Relaxed structures: SnGeSeTe

Films of SnGeSeTe with (11-20) faces were cut to different thicknesses. Each has the bulk's composition, and bare surfaces. The in-plane lattice was held at the bulk's, and all atoms relaxed.

The (11-20) surface of SnGeSeTe (R3m), 8.4 Å film, relaxed in PBEsol:
16
Lattice="7.3757 -0.0028 0 -2.3665 6.8426 0 0 0 19.2685" pbc="T T F"
Te 3.619 5.098 6.41
Se 1.334 1.777 6.588
Sn -0.903 3.389 6.63
Ge 1.349 6.66 6.798
Ge 2.511 3.35 8.262
Sn -2.202 6.804 8.336
Te 4.842 1.694 8.516
Se 0.154 5.146 8.519
Se 1.337 1.724 10.749
Te 3.659 5.115 10.753
Sn -1.019 3.383 10.932
Ge 1.328 6.771 11.006
Ge 2.532 3.239 12.471
Sn -2.086 6.81 12.638
Se 0.151 5.198 12.68
Te 4.802 1.676 12.858
